Relaxed structures: PdSi

Films of PdSi with (100) faces were cut to different thicknesses. Each has the bulk's composition, and bare surfaces. The in-plane lattice was held at the bulk's, and all atoms relaxed.

The (100) surface of PdSi (Pnma), 8.3 Å film, relaxed in PBEsol (VASP):
12
Lattice="3.4522 0 0 0 6.0768 0 0 0 20.4981" pbc="T T F"
Si 2.589 3.544 6.619
Pd 2.589 1.252 7.463
Pd 0.863 4.956 7.512
Si 0.863 2.568 8.389
Si 2.589 5.671 9.255
Pd 0.863 4.168 10.235
Pd 2.589 1.909 10.263
Si 0.863 0.406 11.243
Si 2.589 3.509 12.109
Pd 2.589 1.121 12.986
Pd 0.863 4.825 13.035
Si 0.863 2.533 13.879

The (100) surface of PdSi (Pnma), 13.9 Å film, relaxed in PBEsol (VASP):
20
Lattice="3.4522 0 0 0 6.0768 0 0 0 26.0421" pbc="T T F"
Si 2.589 3.475 6.598
Pd 2.589 1.22 7.485
Pd 0.863 4.898 7.499
Si 0.863 2.554 8.399
Si 2.589 5.62 9.211
Pd 2.589 1.881 10.256
Pd 0.863 4.162 10.283
Si 0.863 0.42 11.189
Si 2.589 3.492 12.059
Pd 2.589 1.141 12.982
Pd 0.863 4.936 13.061
Si 0.863 2.585 13.983
Si 2.589 5.657 14.854
Pd 2.589 1.915 15.759
Pd 0.863 4.195 15.786
Si 0.863 0.457 16.832
Si 2.589 3.523 17.643
Pd 2.589 1.179 18.543
Pd 0.863 4.857 18.557
Si 0.863 2.601 19.444

The (100) surface of PdSi (Pnma), 16.6 Å film, relaxed in PBEsol (VASP):
24
Lattice="3.4522 0 0 0 6.0768 0 0 0 28.8142" pbc="T T F"
Si 2.589 3.478 6.589
Pd 2.589 1.228 7.486
Pd 0.863 4.906 7.492
Si 0.863 2.566 8.393
Si 2.589 5.62 9.203
Pd 2.589 1.884 10.258
Pd 0.863 4.164 10.282
Si 0.863 0.427 11.188
Si 2.589 3.501 12.04
Pd 2.589 1.154 12.997
Pd 0.863 4.937 13.065
Si 0.863 2.595 13.985
Si 2.589 5.633 14.829
Pd 2.589 1.899 15.75
Pd 0.863 4.193 15.818
Si 0.863 0.463 16.774
Si 2.589 3.466 17.627
Pd 2.589 1.126 18.533
Pd 0.863 4.922 18.557
Si 0.863 2.581 19.611
Si 2.589 5.605 20.421
Pd 2.589 1.867 21.322
Pd 0.863 4.266 21.328
Si 0.863 0.439 22.225
